Relaxed structures: Mg2ZrRh4Ge

In Mg2ZrRh4Ge, every Rh atom was replaced by Ni, Cu or Ru. Each began in the structure of Mg2ZrRh4Ge, and the atoms and the lattice relaxed within its symmetry.

Mg2ZrRh4Ge (P4/mmm), relaxed in PBEsol (our DFT code):
{"group": "P4/mmm", "cell": {"a": 4.3, "c": 6.389}, "sites": [["Ge", "1c", 0.5, 0.5, 0], ["Mg", "1a", 0, 0, 0], ["Mg", "1d", 0.5, 0.5, 0.5], ["Rh", "4i", 0, 0.5, 0.2358], ["Zr", "1b", 0, 0, 0.5]]}

Mg2ZrRh4Ge (P4/mmm), relaxed in SOGGA (VASP):
{"group": "P4/mmm", "cell": {"a": 4.292, "c": 6.368}, "sites": [["Ge", "1c", 0.5, 0.5, 0], ["Mg", "1a", 0, 0, 0], ["Mg", "1d", 0.5, 0.5, 0.5], ["Rh", "4i", 0, 0.5, 0.2356], ["Zr", "1b", 0, 0, 0.5]]}

Mg2ZrRh4Ge (P4/mmm), relaxed in HSE06 (our DFT code):
{"group": "P4/mmm", "cell": {"a": 4.311, "c": 6.376}, "sites": [["Ge", "1c", 0.5, 0.5, 0], ["Mg", "1a", 0, 0, 0], ["Mg", "1d", 0.5, 0.5, 0.5], ["Rh", "4i", 0, 0.5, 0.2362], ["Zr", "1b", 0, 0, 0.5]]}

Mg2ZrNi4Ge (P4/mmm), relaxed in PBEsol (our DFT code):
{"group": "P4/mmm", "cell": {"a": 4.242, "c": 6.098}, "sites": [["Ge", "1c", 0.5, 0.5, 0], ["Mg", "1a", 0, 0, 0], ["Mg", "1d", 0.5, 0.5, 0.5], ["Ni", "4i", 0, 0.5, 0.2306], ["Zr", "1b", 0, 0, 0.5]]}

Mg2ZrNi4Ge (P4/mmm), relaxed in SOGGA (VASP):
{"group": "P4/mmm", "cell": {"a": 4.232, "c": 6.089}, "sites": [["Ge", "1c", 0.5, 0.5, 0], ["Mg", "1a", 0, 0, 0], ["Mg", "1d", 0.5, 0.5, 0.5], ["Ni", "4i", 0, 0.5, 0.2302], ["Zr", "1b", 0, 0, 0.5]]}

Mg2ZrNi4Ge (P4/mmm), relaxed in HSE06 (our DFT code):
{"group": "P4/mmm", "cell": {"a": 4.322, "c": 5.934}, "sites": [["Ge", "1c", 0.5, 0.5, 0], ["Mg", "1a", 0, 0, 0], ["Mg", "1d", 0.5, 0.5, 0.5], ["Ni", "4i", 0, 0.5, 0.2304], ["Zr", "1b", 0, 0, 0.5]]}

Mg2ZrCu4Ge (P4/mmm), unstable to distortion according to a learned potential, relaxed in PBEsol (our DFT code):
{"group": "P4/mmm", "cell": {"a": 4.191, "c": 6.86}, "sites": [["Cu", "4i", 0, 0.5, 0.2391], ["Ge", "1c", 0.5, 0.5, 0], ["Mg", "1a", 0, 0, 0], ["Mg", "1d", 0.5, 0.5, 0.5], ["Zr", "1b", 0, 0, 0.5]]}

Mg2ZrCu4Ge (P4/mmm), unstable to distortion according to a learned potential, relaxed in SOGGA (VASP):
{"group": "P4/mmm", "cell": {"a": 4.18, "c": 6.846}, "sites": [["Cu", "4i", 0, 0.5, 0.2379], ["Ge", "1c", 0.5, 0.5, 0], ["Mg", "1a", 0, 0, 0], ["Mg", "1d", 0.5, 0.5, 0.5], ["Zr", "1b", 0, 0, 0.5]]}

Mg2ZrCu4Ge (P4/mmm), unstable to distortion according to a learned potential, relaxed in HSE06 (our DFT code):
{"group": "P4/mmm", "cell": {"a": 4.258, "c": 6.921}, "sites": [["Cu", "4i", 0, 0.5, 0.2392], ["Ge", "1c", 0.5, 0.5, 0], ["Mg", "1a", 0, 0, 0], ["Mg", "1d", 0.5, 0.5, 0.5], ["Zr", "1b", 0, 0, 0.5]]}

Mg2ZrRu4Ge (P4/mmm), relaxed in PBEsol (our DFT code):
{"group": "P4/mmm", "cell": {"a": 4.36, "c": 6.213}, "sites": [["Ge", "1c", 0.5, 0.5, 0], ["Mg", "1a", 0, 0, 0], ["Mg", "1d", 0.5, 0.5, 0.5], ["Ru", "4i", 0, 0.5, 0.2341], ["Zr", "1b", 0, 0, 0.5]]}

Mg2ZrRu4Ge (P4/mmm), relaxed in SOGGA (VASP):
{"group": "P4/mmm", "cell": {"a": 4.349, "c": 6.201}, "sites": [["Ge", "1c", 0.5, 0.5, 0], ["Mg", "1a", 0, 0, 0], ["Mg", "1d", 0.5, 0.5, 0.5], ["Ru", "4i", 0, 0.5, 0.2339], ["Zr", "1b", 0, 0, 0.5]]}

Mg2ZrRu4Ge (P4/mmm), relaxed in HSE06 (our DFT code):
{"group": "P4/mmm", "cell": {"a": 4.367, "c": 6.206}, "sites": [["Ge", "1c", 0.5, 0.5, 0], ["Mg", "1a", 0, 0, 0], ["Mg", "1d", 0.5, 0.5, 0.5], ["Ru", "4i", 0, 0.5, 0.2345], ["Zr", "1b", 0, 0, 0.5]]}

Mg2ZrNi4Ge (P4/mmm), held on the lattice of Mg2ZrRh4Ge, relaxed in r2SCAN (our DFT code):
{"group": "P4/mmm", "cell": {"a": 4.321, "c": 6.414}, "sites": [["Ge", "1c", 0.5, 0.5, 0], ["Mg", "1a", 0, 0, 0], ["Mg", "1d", 0.5, 0.5, 0.5], ["Ni", "4i", 0, 0.5, 0.2305], ["Zr", "1b", 0, 0, 0.5]]}

Mg2ZrNi4Ge (P4/mmm), held on the lattice of Mg2ZrRh4Ge, relaxed in PBEsol (our DFT code):
{"group": "P4/mmm", "cell": {"a": 4.3, "c": 6.389}, "sites": [["Ge", "1c", 0.5, 0.5, 0], ["Mg", "1a", 0, 0, 0], ["Mg", "1d", 0.5, 0.5, 0.5], ["Ni", "4i", 0, 0.5, 0.2317], ["Zr", "1b", 0, 0, 0.5]]}

Mg2ZrNi4Ge (P4/mmm), held on the lattice of Mg2ZrRh4Ge, relaxed in SOGGA (VASP):
{"group": "P4/mmm", "cell": {"a": 4.292, "c": 6.368}, "sites": [["Ge", "1c", 0.5, 0.5, 0], ["Mg", "1a", 0, 0, 0], ["Mg", "1d", 0.5, 0.5, 0.5], ["Ni", "4i", 0, 0.5, 0.2308], ["Zr", "1b", 0, 0, 0.5]]}

Mg2ZrNi4Ge (P4/mmm), held on the lattice of Mg2ZrRh4Ge, relaxed in HSE06 (our DFT code):
{"group": "P4/mmm", "cell": {"a": 4.31, "c": 6.377}, "sites": [["Ge", "1c", 0.5, 0.5, 0], ["Mg", "1a", 0, 0, 0], ["Mg", "1d", 0.5, 0.5, 0.5], ["Ni", "4i", 0, 0.5, 0.2321], ["Zr", "1b", 0, 0, 0.5]]}
